Relaxed structures: InAl2Ga2P3As2

In InAl2Ga2P3As2, every P atom was replaced by N or Sb. Each began in the structure of InAl2Ga2P3As2, and the atoms and the lattice relaxed within its symmetry.

InAl2Ga2P3As2 (Cm), relaxed in r2SCAN (VASP):
{"group": "Cm", "cell": {"a": 20.687, "b": 3.979, "c": 5.638, "beta": 105.81}, "sites": [["Al", "2a", 0.1994, 0, 0.1881], ["Al", "2a", 0.3999, 0, 0.4076], ["As", "2a", 0.1986, 0.5, 0.4406], ["As", "2a", 0.3015, 0, 0.0453], ["Ga", "2a", 0.1004, 0.5, 0.6069], ["Ga", "2a", 0.3004, 0.5, 0.7896], ["In", "2a", 0.5, 0.5, 0.0068], ["P", "2a", 0, 0.5, 0.2832], ["P", "2a", 0.1038, 0, 0.8451], ["P", "2a", 0.3961, 0.5, 0.6367]]}

InAl2Ga2N3As2 (Cm), relaxed in PBEsol (VASP):
{"group": "Cm", "cell": {"a": 18.704, "b": 3.515, "c": 4.975, "beta": 105.07}, "sites": [["Al", "2a", 0.1802, 0, 0.1036], ["Al", "2a", 0.4159, 0, 0.46], ["As", "2a", 0.1942, 0.5, 0.4362], ["As", "2a", 0.3071, 0, 0.0575], ["Ga", "2a", 0.0862, 0.5, 0.6212], ["Ga", "2a", 0.3182, 0.5, 0.7503], ["In", "2a", 0.499, 0.5, 0.0427], ["N", "2a", 0.0894, 0, 0.8331], ["N", "2a", 0.4116, 0.5, 0.6408], ["N", "2a", 0.4982, 0, 0.3045]]}

InAl2Ga2Sb3As2 (Cm), relaxed in PBEsol (VASP):
{"group": "Cm", "cell": {"a": 22.227, "b": 4.26, "c": 5.993, "beta": 105.63}, "sites": [["Al", "2a", 0.209, 0, 0.1888], ["Al", "2a", 0.3906, 0, 0.4063], ["As", "2a", 0.2034, 0.5, 0.9564], ["As", "2a", 0.2962, 0, 0.5499], ["Ga", "2a", 0.1093, 0.5, 0.6228], ["Ga", "2a", 0.2911, 0.5, 0.7729], ["In", "2a", 0.0001, 0, 0.0167], ["Sb", "2a", 0.0007, 0.5, 0.7247], ["Sb", "2a", 0.1114, 0, 0.3682], ["Sb", "2a", 0.3882, 0.5, 0.1432]]}
